Relaxed structures: CrCuSeTe

A uniaxial stress strained CrCuSeTe along [0001]. Positive strain is tensile. The atoms and the rest of the lattice relaxed, so that the only stress is the imposed one.

CrCuSeTe (P3m1), -1.6% uniaxial strain along [0001], spin-polarized, relaxed in PBEsol (Quantum ESPRESSO) (doubtful):
{"group": "P3m1", "cell": {"a": 3.903, "c": 5.644}, "sites": [["Cr", "1a", 0, 0, 0.0162], ["Cu", "1a", 0, 0, 0.4907], ["Se", "1c", "2/3", "1/3", 0.2414], ["Te", "1b", "1/3", "2/3", 0.7516]]}

CrCuSeTe (P3m1), -0.8% uniaxial strain along [0001], spin-polarized, relaxed in PBEsol (Quantum ESPRESSO) (doubtful):
{"group": "P3m1", "cell": {"a": 3.892, "c": 5.689}, "sites": [["Cr", "1a", 0, 0, 0.0166], ["Cu", "1a", 0, 0, 0.4895], ["Se", "1c", "2/3", "1/3", 0.2419], ["Te", "1b", "1/3", "2/3", 0.752]]}

CrCuSeTe (P3m1), +0.8% uniaxial strain along [0001], spin-polarized, relaxed in PBEsol (Quantum ESPRESSO) (doubtful):
{"group": "P3m1", "cell": {"a": 3.867, "c": 5.781}, "sites": [["Cr", "1a", 0, 0, 0.0176], ["Cu", "1a", 0, 0, 0.487], ["Se", "1c", "2/3", "1/3", 0.2428], ["Te", "1b", "1/3", "2/3", 0.7526]]}

CrCuSeTe (P3m1), +1.6% uniaxial strain along [0001], spin-polarized, relaxed in PBEsol (Quantum ESPRESSO) (doubtful):
{"group": "P3m1", "cell": {"a": 3.856, "c": 5.827}, "sites": [["Cr", "1a", 0, 0, 0.018], ["Cu", "1a", 0, 0, 0.4857], ["Se", "1c", "2/3", "1/3", 0.2432], ["Te", "1b", "1/3", "2/3", 0.753]]}

CrCuSeTe (P3m1), +1.6% uniaxial strain along [0001], other dimensions held, spin-polarized, relaxed in PBEsol (Quantum ESPRESSO) (doubtful):
{"group": "P3m1", "cell": {"a": 3.879, "c": 5.827}, "sites": [["Cr", "1a", 0, 0, 0.0178], ["Cu", "1a", 0, 0, 0.4866], ["Se", "1c", "2/3", "1/3", 0.2425], ["Te", "1b", "1/3", "2/3", 0.7531]]}
